Relaxed structures: VReIr6

Biaxial strain was applied to VReIr6 in the (10-10) plane. Positive strain is tensile. The atoms and the rest of the lattice relaxed, so that the only stress is the imposed one.

VReIr6 (P-6m2), -1.5% biaxial strain in the (10-10) plane, relaxed in PBE (VASP):
{"group": "Amm2", "cell": {"a": 4.311, "b": 5.411, "c": 9.613}, "sites": [["Ir", "2a", 0, 0, 0.1687], ["Ir", "2b", 0.5, 0, 0.8312], ["Ir", "4d", 0, 0.2491, 0.4166], ["Ir", "4e", 0.5, 0.2489, 0.5834], ["Re", "2a", 0, 0, 0.6667], ["V", "2b", 0.5, 0, 0.3335]]}

VReIr6 (P-6m2), -0.75% biaxial strain in the (10-10) plane, relaxed in PBE (VASP):
{"group": "Amm2", "cell": {"a": 4.344, "b": 5.452, "c": 9.563}, "sites": [["Ir", "2a", 0, 0, 0.1679], ["Ir", "2b", 0.5, 0, 0.8317], ["Ir", "4d", 0, 0.2491, 0.4164], ["Ir", "4e", 0.5, 0.2487, 0.5837], ["Re", "2a", 0, 0, 0.6667], ["V", "2b", 0.5, 0, 0.3334]]}

VReIr6 (P-6m2), +0.75% biaxial strain in the (10-10) plane, relaxed in PBE (VASP):
{"group": "Amm2", "cell": {"a": 4.41, "b": 5.535, "c": 9.47}, "sites": [["Ir", "2a", 0, 0, 0.8333], ["Ir", "2b", 0.5, 0, 0.1673], ["Ir", "4d", 0, 0.2492, 0.5837], ["Ir", "4e", 0.5, 0.2481, 0.4159], ["Re", "2a", 0, 0, 0.3334], ["V", "2b", 0.5, 0, 0.6668]]}

VReIr6 (P-6m2), +1.5% biaxial strain in the (10-10) plane, relaxed in PBE (VASP):
{"group": "Amm2", "cell": {"a": 4.443, "b": 5.576, "c": 9.426}, "sites": [["Ir", "2a", 0, 0, 0.8338], ["Ir", "2b", 0.5, 0, 0.167], ["Ir", "4d", 0, 0.2492, 0.5837], ["Ir", "4e", 0.5, 0.2477, 0.4158], ["Re", "2a", 0, 0, 0.3334], ["V", "2b", 0.5, 0, 0.6669]]}

VReIr6 (P-6m2), +1.5% biaxial strain in the (10-10) plane, other dimensions held, relaxed in PBE (VASP):
{"group": "Amm2", "cell": {"a": 4.443, "b": 5.576, "c": 9.515}, "sites": [["Ir", "2a", 0, 0, 0.8335], ["Ir", "2b", 0.5, 0, 0.1674], ["Ir", "4d", 0, 0.2494, 0.5836], ["Ir", "4e", 0.5, 0.2478, 0.4159], ["Re", "2a", 0, 0, 0.3333], ["V", "2b", 0.5, 0, 0.6668]]}
